Relaxed structures: Pb3Sn2S2Te3

Films of Pb3Sn2S2Te3 with (010) faces were cut to different thicknesses. Each has the bulk's composition, and bare surfaces. Indices refer to the conventional cell of the ordered crystal (Cm). On the hexagonal axes of the simpler crystal in which Sn and Pb aren't told apart, (010) is of the type {11-20}. The in-plane lattice was held at the bulk's, and all atoms relaxed.

The (010) surface of Pb3Sn2S2Te3 (Cm), 4.4 Å film, relaxed in PBEsol:
20
Lattice="17.9233 -0.0168 0 -1.0504 7.4772 0 0 0 15.1819" pbc="T T F"
Te 6.839 2.329 6.462
Te 17.315 3.656 6.546
Te 10.109 5.173 6.461
Pb 1.625 1.358 6.579
Pb 12.291 2.812 6.591
Pb 4.6 4.715 6.608
Sn 15.156 6.034 6.603
Sn 8.981 0.03 6.768
S 14.331 0.69 7.039
S 2.602 6.758 7.076
S 3.127 3.02 8.106
S 13.806 4.429 8.143
Sn 8.456 3.769 8.414
Pb 5.126 0.976 8.574
Sn 15.682 2.295 8.579
Pb 1.1 5.096 8.603
Pb 11.766 6.55 8.591
Te 16.79 7.395 8.636
Te 10.634 1.434 8.721
Te 6.314 6.067 8.72

The (010) surface of Pb3Sn2S2Te3 (Cm), 6.5 Å film, relaxed in PBEsol:
30
Lattice="17.9233 -0.0168 0 -1.0504 7.4772 0 0 0 17.3639" pbc="T T F"
Te -0.499 3.557 6.427
Te 10.19 5.047 6.43
Te 6.981 2.226 6.509
Sn 8.748 0.112 6.613
Pb 1.65 1.686 6.632
Pb 4.29 4.623 6.592
Pb 12.343 3.179 6.684
Sn 14.92 6.145 6.674
S 14.472 0.58 6.817
S 2.689 6.586 6.764
Pb 5.116 0.717 8.682
Te 10.618 1.429 8.682
Sn 15.807 2.182 8.682
S 3.164 2.998 8.682
Sn 8.57 3.718 8.682
S 13.873 4.527 8.682
Pb 1.066 5.177 8.682
Te 6.285 5.852 8.682
Pb 11.72 6.661 8.682
Te 16.868 7.437 8.682
S 14.472 0.58 10.547
S 2.689 6.586 10.6
Pb 1.65 1.686 10.731
Pb 12.343 3.179 10.68
Sn 14.92 6.145 10.69
Sn 8.748 0.112 10.751
Pb 4.29 4.623 10.772
Te 6.981 2.226 10.855
Te -0.499 3.557 10.937
Te 10.19 5.047 10.934

The (010) surface of Pb3Sn2S2Te3 (Cm), 8.7 Å film, relaxed in PBEsol:
40
Lattice="17.9233 -0.0168 0 -1.0504 7.4772 0 0 0 19.5458" pbc="T T F"
Te 6.812 2.233 6.343
Te 10.183 5.214 6.344
Te 17.336 3.656 6.448
Sn 8.903 0.044 6.592
Pb 1.705 1.544 6.637
Pb 12.338 2.985 6.622
Pb 4.482 4.591 6.694
Sn 15 6.019 6.659
S 14.38 0.678 6.802
S 2.626 6.69 6.751
Sn 8.469 3.753 8.272
S 13.81 4.44 8.419
Pb 5.095 0.793 8.461
Sn 15.692 2.259 8.458
S 3.156 2.985 8.485
Pb 1.106 5.186 8.491
Pb 11.777 6.663 8.513
Te 16.821 7.425 8.544
Te 10.582 1.413 8.587
Te 6.379 6.017 8.639
Te 6.904 2.278 10.906
Pb 12.302 2.924 11.032
Te 17.346 3.687 11.002
Te 10.056 5.151 10.958
S 14.335 0.702 11.127
Pb 1.631 1.447 11.055
Pb 4.57 4.532 11.085
Sn 15.167 5.997 11.088
S 2.631 6.724 11.061
Sn 8.994 0.014 11.274
S 13.855 4.417 12.743
S 3.151 2.951 12.795
Pb 5.007 0.853 12.852
Sn 15.526 2.28 12.887
Pb 1.179 5.282 12.909
Pb 11.813 6.724 12.924
Sn 8.378 3.783 12.954
Te 16.811 7.394 13.098
Te 10.708 1.475 13.202
Te 6.287 5.972 13.203
